Relaxed structures: WSiC2

In WSiC2, one Si atom in 12 (site 2 of 3) was replaced by Al or Ga. All runs used one cell of 48 atoms, in which the atoms and the lattice relaxed.

WSiC2 (P3m1), relaxed in r2SCAN:
{"group": "P3m1", "cell": {"a": 3.094, "c": 16.692}, "sites": [["C", "1a", 0, 0, 0.3044], ["C", "1a", 0, 0, 0.9359], ["C", "1b", "1/3", "2/3", 0.4545], ["C", "1b", "1/3", "2/3", 0.7874], ["C", "1c", "2/3", "1/3", 0.1175], ["C", "1c", "2/3", "1/3", 0.6363], ["Si", "1a", 0, 0, 0.8241], ["Si", "1b", "1/3", "2/3", 0.336], ["Si", "1b", "1/3", "2/3", 0.6734], ["W", "1a", 0, 0, 0.1751], ["W", "1c", "2/3", "1/3", 0.5102], ["W", "1c", "2/3", "1/3", 0.9991]]}

WSiC2 (P3m1), relaxed in PBE:
{"group": "P3m1", "cell": {"a": 3.106, "c": 16.783}, "sites": [["C", "1a", 0, 0, 0.3042], ["C", "1a", 0, 0, 0.936], ["C", "1b", "1/3", "2/3", 0.4545], ["C", "1b", "1/3", "2/3", 0.7873], ["C", "1c", "2/3", "1/3", 0.1176], ["C", "1c", "2/3", "1/3", 0.6362], ["Si", "1a", 0, 0, 0.824], ["Si", "1b", "1/3", "2/3", 0.336], ["Si", "1b", "1/3", "2/3", 0.6732], ["W", "1a", 0, 0, 0.1754], ["W", "1c", "2/3", "1/3", 0.5104], ["W", "1c", "2/3", "1/3", 0.9991]]}

WSiC2 (P3m1), relaxed in r2SCAN+D3(BJ)-ATM:
{"group": "P3m1", "cell": {"a": 3.088, "c": 16.662}, "sites": [["C", "1a", 0, 0, 0.3047], ["C", "1a", 0, 0, 0.9357], ["C", "1b", "1/3", "2/3", 0.4546], ["C", "1b", "1/3", "2/3", 0.7872], ["C", "1c", "2/3", "1/3", 0.1175], ["C", "1c", "2/3", "1/3", 0.6362], ["Si", "1a", 0, 0, 0.824], ["Si", "1b", "1/3", "2/3", 0.336], ["Si", "1b", "1/3", "2/3", 0.6733], ["W", "1a", 0, 0, 0.1754], ["W", "1c", "2/3", "1/3", 0.5102], ["W", "1c", "2/3", "1/3", 0.999]]}

Al substituting for Si (site 2 of 3) in WSiC2 (P3m1), 1 in 12, relaxed in r2SCAN:
{"group": "P3m1", "cell": {"a": 6.221, "c": 16.625}, "sites": [["Al", "1a", 0, 0, 0.6642], ["C", "1a", 0, 0, 0.2119], ["C", "1a", 0, 0, 0.5355], ["C", "1b", "1/3", "2/3", 0.0626], ["C", "1b", "1/3", "2/3", 0.6954], ["C", "1c", "2/3", "1/3", 0.3629], ["C", "1c", "2/3", "1/3", 0.8726], ["C", "3d", 0.0004, 0.5002, 0.2122], ["C", "3d", 0.1666, 0.3332, 0.3639], ["C", "3d", 0.173, 0.3459, 0.8833], ["C", "3d", 0.3435, 0.1717, 0.0631], ["C", "3d", 0.3456, 0.1728, 0.7004], ["C", "3d", 0.5041, 0.0083, 0.5474], ["Si", "1a", 0, 0, 0.3263], ["Si", "1b", "1/3", "2/3", 0.1751], ["Si", "3d", 0.3341, 0.1671, 0.1755], ["Si", "3d", 0.5003, 0.0005, 0.3266], ["Si", "3d", 0.5017, 0.0033, 0.6663], ["W", "1b", "1/3", "2/3", 0.822], ["W", "1c", "2/3", "1/3", 0.4897], ["W", "1c", "2/3", "1/3", 0.996], ["W", "3d", 0.1636, 0.3273, 0.0015], ["W", "3d", 0.1724, 0.3449, 0.4905], ["W", "3d", 0.3209, 0.1605, 0.8261]]}

Al substituting for Si (site 2 of 3) in WSiC2 (P3m1), 1 in 12, relaxed in PBE:
{"group": "P3m1", "cell": {"a": 6.245, "c": 16.715}, "sites": [["Al", "1a", 0, 0, 0.6641], ["C", "1a", 0, 0, 0.2119], ["C", "1a", 0, 0, 0.5347], ["C", "1b", "1/3", "2/3", 0.0627], ["C", "1b", "1/3", "2/3", 0.6956], ["C", "1c", "2/3", "1/3", 0.3629], ["C", "1c", "2/3", "1/3", 0.8724], ["C", "3d", 0.0004, 0.5002, 0.2122], ["C", "3d", 0.1666, 0.3331, 0.364], ["C", "3d", 0.1731, 0.3461, 0.8835], ["C", "3d", 0.3437, 0.1719, 0.063], ["C", "3d", 0.3459, 0.1729, 0.7008], ["C", "3d", 0.5044, 0.0088, 0.5477], ["Si", "1a", 0, 0, 0.3263], ["Si", "1b", "1/3", "2/3", 0.1752], ["Si", "3d", 0.3341, 0.1671, 0.1755], ["Si", "3d", 0.5003, 0.0007, 0.3267], ["Si", "3d", 0.5015, 0.0031, 0.6662], ["W", "1b", "1/3", "2/3", 0.8219], ["W", "1c", "2/3", "1/3", 0.4895], ["W", "1c", "2/3", "1/3", 0.9956], ["W", "3d", 0.1638, 0.3275, 0.0016], ["W", "3d", 0.173, 0.346, 0.4902], ["W", "3d", 0.3207, 0.1604, 0.826]]}

Al substituting for Si (site 2 of 3) in WSiC2 (P3m1), 1 in 12, relaxed in r2SCAN+D3(BJ)-ATM:
{"group": "P3m1", "cell": {"a": 6.208, "c": 16.593}, "sites": [["Al", "1a", 0, 0, 0.6641], ["C", "1a", 0, 0, 0.212], ["C", "1a", 0, 0, 0.5358], ["C", "1b", "1/3", "2/3", 0.0627], ["C", "1b", "1/3", "2/3", 0.6952], ["C", "1c", "2/3", "1/3", 0.3628], ["C", "1c", "2/3", "1/3", 0.8725], ["C", "3d", 0.0004, 0.5002, 0.2123], ["C", "3d", 0.1666, 0.3332, 0.3639], ["C", "3d", 0.173, 0.3461, 0.8834], ["C", "3d", 0.3436, 0.1718, 0.0633], ["C", "3d", 0.3456, 0.1728, 0.7003], ["C", "3d", 0.5041, 0.0082, 0.5475], ["Si", "1a", 0, 0, 0.3264], ["Si", "1b", "1/3", "2/3", 0.1752], ["Si", "3d", 0.3341, 0.1671, 0.1756], ["Si", "3d", 0.5003, 0.0005, 0.3266], ["Si", "3d", 0.5016, 0.0032, 0.6662], ["W", "1b", "1/3", "2/3", 0.8218], ["W", "1c", "2/3", "1/3", 0.4897], ["W", "1c", "2/3", "1/3", 0.9959], ["W", "3d", 0.1636, 0.3272, 0.0016], ["W", "3d", 0.1724, 0.3447, 0.4904], ["W", "3d", 0.3207, 0.1603, 0.8259]]}

Ga substituting for Si (site 2 of 3) in WSiC2 (P3m1), 1 in 12, relaxed in r2SCAN:
{"group": "P3m1", "cell": {"a": 6.223, "c": 16.652}, "sites": [["C", "1a", 0, 0, 0.2119], ["C", "1a", 0, 0, 0.5331], ["C", "1b", "1/3", "2/3", 0.0625], ["C", "1b", "1/3", "2/3", 0.6954], ["C", "1c", "2/3", "1/3", 0.3626], ["C", "1c", "2/3", "1/3", 0.8733], ["C", "3d", 0.0004, 0.5002, 0.2121], ["C", "3d", 0.1667, 0.3333, 0.3636], ["C", "3d", 0.1731, 0.3463, 0.8838], ["C", "3d", 0.3439, 0.1719, 0.0633], ["C", "3d", 0.3488, 0.1744, 0.7008], ["C", "3d", 0.5042, 0.0085, 0.5473], ["Ga", "1a", 0, 0, 0.6662], ["Si", "1a", 0, 0, 0.3262], ["Si", "1b", "1/3", "2/3", 0.175], ["Si", "3d", 0.3341, 0.1671, 0.1755], ["Si", "3d", 0.5003, 0.0006, 0.3264], ["Si", "3d", 0.5013, 0.0027, 0.6657], ["W", "1b", "1/3", "2/3", 0.8223], ["W", "1c", "2/3", "1/3", 0.4896], ["W", "1c", "2/3", "1/3", 0.9965], ["W", "3d", 0.1634, 0.3267, 0.0017], ["W", "3d", 0.1728, 0.3456, 0.4899], ["W", "3d", 0.3213, 0.1607, 0.8266]]}

Ga substituting for Si (site 2 of 3) in WSiC2 (P3m1), 1 in 12, relaxed in PBE:
{"group": "P3m1", "cell": {"a": 6.247, "c": 16.744}, "sites": [["C", "1a", 0, 0, 0.2118], ["C", "1a", 0, 0, 0.532], ["C", "1b", "1/3", "2/3", 0.0626], ["C", "1b", "1/3", "2/3", 0.6956], ["C", "1c", "2/3", "1/3", 0.3626], ["C", "1c", "2/3", "1/3", 0.8734], ["C", "3d", 0.0004, 0.5002, 0.212], ["C", "3d", 0.1666, 0.3333, 0.3636], ["C", "3d", 0.1733, 0.3465, 0.8839], ["C", "3d", 0.3439, 0.172, 0.0632], ["C", "3d", 0.3495, 0.1747, 0.7013], ["C", "3d", 0.5045, 0.009, 0.5475], ["Ga", "1a", 0, 0, 0.6664], ["Si", "1a", 0, 0, 0.3261], ["Si", "1b", "1/3", "2/3", 0.1751], ["Si", "3d", 0.3341, 0.1671, 0.1755], ["Si", "3d", 0.5004, 0.0008, 0.3264], ["Si", "3d", 0.5013, 0.0026, 0.6657], ["W", "1b", "1/3", "2/3", 0.8222], ["W", "1c", "2/3", "1/3", 0.4893], ["W", "1c", "2/3", "1/3", 0.9963], ["W", "3d", 0.1635, 0.3271, 0.0018], ["W", "3d", 0.1734, 0.3467, 0.4896], ["W", "3d", 0.3213, 0.1607, 0.8266]]}

Ga substituting for Si (site 2 of 3) in WSiC2 (P3m1), 1 in 12, relaxed in r2SCAN+D3(BJ)-ATM:
{"group": "P3m1", "cell": {"a": 6.208, "c": 16.621}, "sites": [["C", "1a", 0, 0, 0.2119], ["C", "1a", 0, 0, 0.5333], ["C", "1b", "1/3", "2/3", 0.0627], ["C", "1b", "1/3", "2/3", 0.6953], ["C", "1c", "2/3", "1/3", 0.3626], ["C", "1c", "2/3", "1/3", 0.8732], ["C", "3d", 0.0004, 0.5002, 0.2122], ["C", "3d", 0.1667, 0.3333, 0.3635], ["C", "3d", 0.1732, 0.3463, 0.8838], ["C", "3d", 0.344, 0.172, 0.0635], ["C", "3d", 0.3486, 0.1743, 0.7007], ["C", "3d", 0.5043, 0.0085, 0.5474], ["Ga", "1a", 0, 0, 0.6656], ["Si", "1a", 0, 0, 0.3262], ["Si", "1b", "1/3", "2/3", 0.1751], ["Si", "3d", 0.3341, 0.1671, 0.1756], ["Si", "3d", 0.5003, 0.0006, 0.3264], ["Si", "3d", 0.5013, 0.0026, 0.6657], ["W", "1b", "1/3", "2/3", 0.8222], ["W", "1c", "2/3", "1/3", 0.4895], ["W", "1c", "2/3", "1/3", 0.9965], ["W", "3d", 0.1634, 0.3267, 0.0018], ["W", "3d", 0.1729, 0.3458, 0.4899], ["W", "3d", 0.3212, 0.1606, 0.8264]]}
